Computed properties of Nb2PtPd (I4/mmm)

Nb2PtPd was derived from Nb2PtNi (I4/mmm) by replacing Ni by Pd.

Method
r2SCAN: meta-GGA DFT, gave the structure
HSE06: hybrid DFT, relaxed for itself

Computing times, on virtual CPUs of a shared AMD EPYC server
Method | k-points | One run
r2SCAN | 13×13×13 | 53 s on 1 CPU
HSE06 | 11×11×11 | 58 s on 8 CPUs
One run is the wall time to compute the 4-atom cell from scratch, at fixed geometry with those k-points, plus any analysis of its bands, orbitals and charges, which differs between methods.

The plasma energy is the unscreened one, from the bands' slopes on the Fermi surface, which was sampled on a fine grid of its own, and not on the k-mesh. It is not the plasmon's energy, which is shifted by transitions between bands. Among metals that have been measured, Drude fits to optical data mostly come within 10% of such values for simple and noble metals. They are up to about 40% lower for transition metals and their compounds, and lower still for strongly correlated ones. The mean over directions is a root mean square. Spin-orbit coupling can matter with Pt: in tests on metals with 5d elements, it lowered the plasma energy by 5% typically and 17% at most. The resistivity is only the part that phonons cause in a perfect, ordered crystal, by the Boltzmann equation with harmonic phonons and no thermal expansion. In tests, half of 74 compounds measured 1.1 to 2 times r2SCAN's value, or 1.2 to 2.1 times PBEsol's, in part from their defects. A quarter measured more, carbides often several times as much, and a few about a third less than was computed. Spin-orbit coupling is left out, and can matter with Pt: in tests with Ta, W, Re, Ir and Pt, leaving it out put the resistivity 4 to 36% low. The mean over directions is the inverse of the mean conductivity, and is near a polycrystal's value. HSE06 tends to make a metal's bands too wide and its moments too large, so a GGA is often nearer to measurement.

Structure
data_Nb2PtPd
_symmetry_space_group_name_H-M 'I4/mmm'
_symmetry_Int_Tables_number 139
_cell_length_a 3.966
_cell_length_b 3.966
_cell_length_c 8.198
_cell_angle_alpha 90
_cell_angle_beta 90
_cell_angle_gamma 90
loop_
_atom_site_label
_atom_site_fract_x
_atom_site_fract_y
_atom_site_fract_z
Pd1 0 0 0
Nb1 0 0.5 0.25
Pt1 0 0 0.5

Properties
Property | Method and value
Formation energy (eV/atom) | r2SCAN gives −0.517, HSE06 gives −0.572
Volume per atom (Å³) | r2SCAN gives 16.12, HSE06 gives 15.94
Resistivity from phonons at 300 K (mean over directions), in μΩ cm | r2SCAN gives 12.3
Drude plasma energy (mean over directions), in eV | r2SCAN gives 6.64

It has no band gap in r2SCAN. It has none in HSE06 either.

Stability
At 0 K, r2SCAN finds no imaginary vibration in a supercell of 500 atoms.